Magnetic moments of Co2AlO4 (Imma)

The starting structure is Materials Project mp-753184.

VASP relaxed the atoms and the lattice in PBE+U, with PBE PAW potentials (O, Al, Co), a 520 eV cutoff, Gaussian smearing of 0.05 eV, U = 3.32 eV on Co d and 5×5×5 k-points along the computed cell's own vectors. r2SCAN was run once at that geometry, with no U, from the same starting spins. The spins are collinear and spin–orbit coupling is left out, so no moment has an orbital part. An atom's moment is the part within a sphere round it, so the atoms' moments needn't add up to the cell's. In a test, such moments on V to Ni lay typically 0.2 to 0.4 μB from measured ordered moments. In a test, a search of spin orders like the one below ended with antiparallel spins for three in four known antiferromagnets, and with parallel ones for seven in eight ferromagnets.

Computing times, on virtual CPUs of a shared server
Method | k-points | Work | Runs | Total CPU time
PBE+U (VASP) | 5×5×5 | 1 cell of 14 atoms, relaxed | 21 | 7.5 h
r2SCAN (VASP) | 5×5×5 | 1 cell of 14 atoms, fixed geometry | 1 | 15 min
A total includes any relaxation, mostly from another method's geometry, and further runs for band edges, spin states, other properties or references, whose cells and meshes can differ.

The PBE+U formation energy is against the pure elements, each relaxed by the same method but with no U on Co. It includes the fitted corrections of Wang et al. (2021) that the Materials Project uses: −0.687 eV for each O and −1.638 eV for each Co. In a test on known compounds, such values lay typically 0.05 eV per atom from measured enthalpies, and over 0.18 in one case of ten. It doesn't show whether the crystal is stable against other compounds.

The crystal is orthorhombic (Imma). Its 14-atom cell in extended XYZ format, in Å:
14
Lattice="-2.8753 2.8951 4.0748 2.8753 -2.8951 4.0748 2.8753 2.8951 -4.0748" pbc="T T T"
O 2.875 0.175 2.135
O 2.875 2.72 2.135
O 1.288 4.343 -0.125
O 1.587 1.448 3.949
O 1.288 1.448 0.125
O 1.587 -1.448 4.2
O 0 2.72 1.94
O 0 0.175 1.94
Al 1.438 1.448 2.037
Al -1.438 1.448 2.037
Co 0 2.895 0
Co 2.875 1.448 -1.038
Co 0 0 0
Co 0 1.448 5.113

Spin moments in μB, in the same order of atoms:
PBE+U: −0.04 −0.04 −0.03 −0.03 0.03 0.03 0.04 0.04 0.00 0.00 0.00 2.68 0.00 −2.68
r2SCAN: −0.05 −0.05 −0.05 −0.05 0.05 0.05 0.05 0.05 0.00 0.00 0.00 2.62 0.00 −2.62

Property | Method and value
Net spin moment of the 14-atom cell | PBE+U gives 0.00 μB, r2SCAN gives 0.00 μB
Formation energy | PBE+U gives −2.137 eV/atom
Volume | PBE+U gives 9.69 Å³ per atom

In PBE+U the state given has antiparallel spins that cancel, and a gap at the computed k-points. Its spins started with sizes of 0.6 μB on some of the Co. The crystal was first relaxed from a start with parallel spins, and two other patterns of signs were then tried at that geometry. The lower lay 4 meV per atom of Co below the first state, so it was relaxed in its turn and is the one given. The first had parallel spins, with a net moment of 6.00 μB for this cell. So small a difference leaves the true order open. The relaxation kept the symmetry of the atoms and their starting spins. Any distortions of under 0.02 Å were then averaged out.